Relaxed structures: Pb2CaNAs

In Pb2CaNAs, every As atom was replaced by P, Sb or Bi. Each began in the structure of Pb2CaNAs, and the atoms and the lattice relaxed within its symmetry.

Pb2CaNAs (P4/mmm), unstable to distortion according to a learned potential, relaxed in BEEF-vdW (VASP):
{"group": "P4/mmm", "cell": {"a": 5.097, "c": 4.742}, "sites": [["As", "1c", 0.5, 0.5, 0], ["Ca", "1a", 0, 0, 0], ["N", "1b", 0, 0, 0.5], ["Pb", "2e", 0, 0.5, 0.5]]}

Pb2CaNP (P4/mmm), unstable to distortion according to a learned potential, relaxed in PBEsol (GPAW):
{"group": "P4/mmm", "cell": {"a": 4.867, "c": 4.682}, "sites": [["Ca", "1a", 0, 0, 0], ["N", "1b", 0, 0, 0.5], ["P", "1c", 0.5, 0.5, 0], ["Pb", "2e", 0, 0.5, 0.5]]}

Pb2CaNP (P4/mmm), unstable to distortion according to a learned potential, relaxed in BEEF-vdW (VASP):
{"group": "P4/mmm", "cell": {"a": 5.05, "c": 4.718}, "sites": [["Ca", "1a", 0, 0, 0], ["N", "1b", 0, 0, 0.5], ["P", "1c", 0.5, 0.5, 0], ["Pb", "2e", 0, 0.5, 0.5]]}

Pb2CaNSb (P4/mmm), unstable to distortion according to a learned potential, relaxed in PBEsol (GPAW):
{"group": "P4/mmm", "cell": {"a": 5.014, "c": 4.746}, "sites": [["Ca", "1a", 0, 0, 0], ["N", "1b", 0, 0, 0.5], ["Pb", "2e", 0, 0.5, 0.5], ["Sb", "1c", 0.5, 0.5, 0]]}

Pb2CaNSb (P4/mmm), unstable to distortion according to a learned potential, relaxed in BEEF-vdW (VASP):
{"group": "P4/mmm", "cell": {"a": 5.209, "c": 4.785}, "sites": [["Ca", "1a", 0, 0, 0], ["N", "1b", 0, 0, 0.5], ["Pb", "2e", 0, 0.5, 0.5], ["Sb", "1c", 0.5, 0.5, 0]]}

Pb2CaNBi (P4/mmm), unstable to distortion according to a learned potential, relaxed in PBEsol (GPAW):
{"group": "P4/mmm", "cell": {"a": 5.064, "c": 4.759}, "sites": [["Bi", "1c", 0.5, 0.5, 0], ["Ca", "1a", 0, 0, 0], ["N", "1b", 0, 0, 0.5], ["Pb", "2e", 0, 0.5, 0.5]]}

Pb2CaNBi (P4/mmm), unstable to distortion according to a learned potential, relaxed in BEEF-vdW (VASP):
{"group": "P4/mmm", "cell": {"a": 5.268, "c": 4.798}, "sites": [["Bi", "1c", 0.5, 0.5, 0], ["Ca", "1a", 0, 0, 0], ["N", "1b", 0, 0, 0.5], ["Pb", "2e", 0, 0.5, 0.5]]}

Pb2CaNP (P4/mmm), held on the lattice of Pb2CaNAs, relaxed in r2SCAN (VASP):
{"group": "P4/mmm", "cell": {"a": 4.986, "c": 4.729}, "sites": [["Ca", "1a", 0, 0, 0], ["N", "1b", 0, 0, 0.5], ["P", "1c", 0.5, 0.5, 0], ["Pb", "2e", 0, 0.5, 0.5]]}

Pb2CaNP (P4/mmm), held on the lattice of Pb2CaNAs, relaxed in PBEsol (GPAW):
{"group": "P4/mmm", "cell": {"a": 4.906, "c": 4.704}, "sites": [["Ca", "1a", 0, 0, 0], ["N", "1b", 0, 0, 0.5], ["P", "1c", 0.5, 0.5, 0], ["Pb", "2e", 0, 0.5, 0.5]]}

Pb2CaNP (P4/mmm), held on the lattice of Pb2CaNAs, relaxed in BEEF-vdW (VASP):
{"group": "P4/mmm", "cell": {"a": 5.097, "c": 4.742}, "sites": [["Ca", "1a", 0, 0, 0], ["N", "1b", 0, 0, 0.5], ["P", "1c", 0.5, 0.5, 0], ["Pb", "2e", 0, 0.5, 0.5]]}
